Relaxed structures: Co3Ni2Ag

Films of Co3Ni2Ag with (11-20) faces were cut to different thicknesses. Each has the bulk's composition, and bare surfaces. Indices refer to the conventional cell of the ordered crystal (P-6m2). The in-plane lattice was held at the bulk's, and all atoms relaxed.

Co3Ni2Ag (P-6m2), spin-polarized, relaxed in r2SCAN:
{"group": "P-6m2", "cell": {"a": 2.56, "c": 12.487}, "sites": [["Ag", "1b", 0, 0, 0.5], ["Co", "1c", "1/3", "2/3", 0], ["Co", "2g", 0, 0, 0.1568], ["Ni", "2h", "1/3", "2/3", 0.3126]]}

The (11-20) surface of Co3Ni2Ag (P-6m2), 3.8 Å film, spin-polarized, relaxed in PBEsol:
18
Lattice="12.3167 0 0 0 4.4133 0 0 0 15.548" pbc="T T F"
Ag 6.158 2.235 6.259
Co 0 0.827 6.634
Ni 3.895 0.777 6.654
Ni 8.422 0.777 6.654
Co 1.957 2.123 6.664
Co 10.359 2.123 6.664
Ag 6.158 0.016 7.774
Co 0 2.992 7.774
Ni 3.952 2.965 7.774
Ni 8.365 2.965 7.774
Co 1.944 4.322 7.774
Co 10.372 4.322 7.774
Co 0 0.827 8.914
Ni 3.895 0.777 8.894
Ni 8.422 0.777 8.894
Co 1.957 2.123 8.884
Co 10.359 2.123 8.884
Ag 6.158 2.235 9.289

The (11-20) surface of Co3Ni2Ag (P-6m2), 3.8 Å film, spin-polarized, relaxed in r2SCAN:
18
Lattice="12.4873 0 0 0 4.4339 0 0 0 15.548" pbc="T T F"
Ag 6.244 2.242 6.224
Co 0 0.845 6.643
Co 1.993 2.118 6.632
Co 10.495 2.118 6.632
Ni 3.979 0.78 6.651
Ni 8.508 0.78 6.651
Ag 6.244 0.001 7.774
Co 0 3.006 7.774
Ni 3.973 2.98 7.774
Ni 8.514 2.98 7.774
Co 1.993 4.369 7.774
Co 10.494 4.369 7.774
Co 0 0.845 8.905
Ni 3.979 0.78 8.897
Ni 8.508 0.78 8.897
Co 1.993 2.118 8.916
Co 10.495 2.118 8.916
Ag 6.244 2.242 9.324

The (11-20) surface of Co3Ni2Ag (P-6m2), 5.1 Å film, spin-polarized, relaxed in PBEsol:
24
Lattice="12.3167 0 0 0 4.4133 0 0 0 16.822" pbc="T T F"
Ag 6.158 2.228 6.173
Ni 3.907 0.805 6.707
Ni 8.41 0.805 6.707
Co 0 0.822 6.754
Co 1.958 2.105 6.755
Co 10.359 2.105 6.755
Ag 6.158 0.011 7.653
Co 0 3 7.743
Ni 3.955 2.968 7.741
Ni 8.361 2.968 7.741
Co 1.99 4.332 7.744
Co 10.327 4.332 7.744
Co 0 0.793 9.079
Ni 3.955 0.761 9.081
Ni 8.361 0.761 9.081
Co 1.99 2.125 9.078
Co 10.327 2.125 9.078
Ag 6.158 2.218 9.169
Co 0 3.029 10.068
Ni 3.907 3.012 10.115
Ni 8.41 3.012 10.115
Co 1.958 4.312 10.067
Co 10.359 4.312 10.067
Ag 6.158 0.021 10.649

The (11-20) surface of Co3Ni2Ag (P-6m2), 5.1 Å film, spin-polarized, relaxed in r2SCAN:
24
Lattice="12.4873 0 0 0 4.4339 0 0 0 16.822" pbc="T T F"
Ag 6.244 2.236 6.132
Co 0 0.789 6.723
Ni 3.973 0.814 6.72
Ni 8.514 0.814 6.72
Co 1.984 2.123 6.729
Co 10.504 2.123 6.729
Ag 6.244 0.003 7.642
Co 0 2.977 7.736
Ni 3.997 2.991 7.713
Ni 8.49 2.991 7.713
Co 2.018 4.372 7.727
Co 10.469 4.372 7.727
Co 0 0.76 9.086
Ni 3.997 0.774 9.109
Ni 8.49 0.774 9.109
Co 2.018 2.155 9.095
Co 10.469 2.155 9.095
Ag 6.244 2.22 9.18
Co 0 3.006 10.099
Ni 3.973 3.031 10.102
Ni 8.514 3.031 10.102
Co 1.984 4.34 10.093
Co 10.504 4.34 10.093
Ag 6.244 0.019 10.69

The (11-20) surface of Co3Ni2Ag (P-6m2), 6.4 Å film, spin-polarized, relaxed in PBEsol:
30
Lattice="12.3167 0 0 0 4.4133 0 0 0 18.096" pbc="T T F"
Ag 6.158 2.199 6.103
Co 0 0.807 6.718
Ni 3.865 0.802 6.715
Ni 8.451 0.802 6.715
Co 1.934 2.158 6.727
Co 10.382 2.158 6.727
Ag 6.158 4.4 7.557
Co 0 2.979 7.811
Ni 3.934 2.962 7.771
Ni 8.383 2.962 7.771
Co 1.958 4.352 7.797
Co 10.358 4.352 7.797
Ni 3.925 0.714 9.048
Ni 8.391 0.714 9.048
Co 0 0.761 9.048
Co 1.997 2.179 9.048
Ag 6.158 2.199 9.048
Co 10.319 2.179 9.048
Co 0 2.979 10.285
Ni 3.934 2.962 10.325
Ni 8.383 2.962 10.325
Co 1.958 4.352 10.299
Co 10.358 4.352 10.299
Ag 6.158 4.4 10.539
Co 0 0.807 11.378
Ni 3.865 0.802 11.381
Ni 8.451 0.802 11.381
Co 1.934 2.158 11.369
Co 10.382 2.158 11.369
Ag 6.158 2.199 11.993

The (11-20) surface of Co3Ni2Ag (P-6m2), 6.4 Å film, spin-polarized, relaxed in r2SCAN:
30
Lattice="12.4873 0 0 0 4.4339 0 0 0 18.096" pbc="T T F"
Ag 6.244 2.197 6.053
Co 0 0.769 6.711
Ni 3.93 0.817 6.72
Ni 8.557 0.817 6.72
Co 1.966 2.189 6.71
Co 10.521 2.189 6.71
Ag 6.244 4.408 7.529
Co 0 2.951 7.797
Ni 3.975 2.985 7.778
Ni 8.513 2.985 7.778
Co 1.995 4.392 7.786
Co 10.492 4.392 7.786
Ni 3.986 0.72 9.048
Ni 8.501 0.72 9.048
Co 0 0.753 9.048
Co 2.035 2.184 9.048
Ag 6.244 2.203 9.048
Co 10.453 2.184 9.048
Co 0 2.951 10.3
Ni 3.975 2.985 10.318
Ni 8.513 2.985 10.318
Co 1.995 4.392 10.31
Co 10.492 4.392 10.31
Ag 6.244 4.408 10.567
Co 0 0.769 11.385
Ni 3.93 0.817 11.376
Ni 8.557 0.817 11.376
Co 1.966 2.189 11.386
Co 10.521 2.189 11.386
Ag 6.244 2.197 12.043

The (11-20) surface of Co3Ni2Ag (P-6m2), 7.6 Å film, spin-polarized, relaxed in PBEsol:
36
Lattice="12.3167 0 0 0 4.4133 0 0 0 19.37" pbc="T T F"
Ag 6.158 2.159 6.037
Ni 3.87 0.836 6.739
Ni 8.447 0.836 6.739
Co 0 0.808 6.755
Co 1.934 2.164 6.763
Co 10.383 2.164 6.763
Ag 6.158 4.357 7.475
Co 0 2.975 7.827
Ni 3.913 2.986 7.816
Ni 8.403 2.986 7.816
Co 1.963 4.372 7.811
Co 10.354 4.372 7.811
Ag 6.158 2.158 8.951
Ni 3.923 0.725 9.079
Ni 8.393 0.725 9.079
Co 0 0.752 9.093
Co 1.963 2.173 9.092
Co 10.353 2.173 9.092
Ni 3.923 2.931 10.291
Ni 8.393 2.931 10.291
Co 0 2.958 10.277
Co 1.963 4.379 10.278
Co 10.353 4.379 10.278
Ag 6.158 4.364 10.419
Co 0 0.769 11.543
Ni 3.913 0.78 11.554
Ni 8.403 0.78 11.554
Co 1.963 2.166 11.559
Co 10.354 2.166 11.559
Ag 6.158 2.15 11.895
Co 0 3.014 12.615
Ni 3.87 3.043 12.631
Ni 8.447 3.043 12.631
Co 1.934 4.371 12.607
Co 10.383 4.371 12.607
Ag 6.158 4.365 13.333

The (11-20) surface of Co3Ni2Ag (P-6m2), 7.6 Å film, spin-polarized, relaxed in r2SCAN:
36
Lattice="12.4873 0 0 0 4.4339 0 0 0 19.37" pbc="T T F"
Ag 6.244 2.148 5.977
Ni 3.944 0.839 6.742
Ni 8.543 0.839 6.742
Co 0 0.786 6.75
Co 1.975 2.181 6.757
Co 10.513 2.181 6.757
Ag 6.244 4.354 7.442
Co 0 2.973 7.788
Ni 3.958 3.008 7.818
Ni 8.529 3.008 7.818
Co 1.998 4.406 7.787
Co 10.49 4.406 7.787
Ag 6.244 2.152 8.942
Ni 3.97 0.735 9.074
Ni 8.517 0.735 9.074
Co 0 0.762 9.098
Co 1.986 2.196 9.104
Co 10.501 2.196 9.104
Co 0 2.979 10.272
Ni 3.97 2.952 10.296
Ni 8.517 2.952 10.296
Co 1.986 4.413 10.266
Co 10.501 4.413 10.266
Ag 6.244 4.369 10.428
Co 0 0.756 11.582
Ni 3.958 0.791 11.552
Ni 8.529 0.791 11.552
Co 1.998 2.189 11.583
Co 10.49 2.189 11.583
Ag 6.244 2.137 11.928
Co 0 3.003 12.62
Ni 3.944 3.056 12.628
Ni 8.543 3.056 12.628
Co 1.975 4.398 12.613
Co 10.513 4.398 12.613
Ag 6.244 4.365 13.393
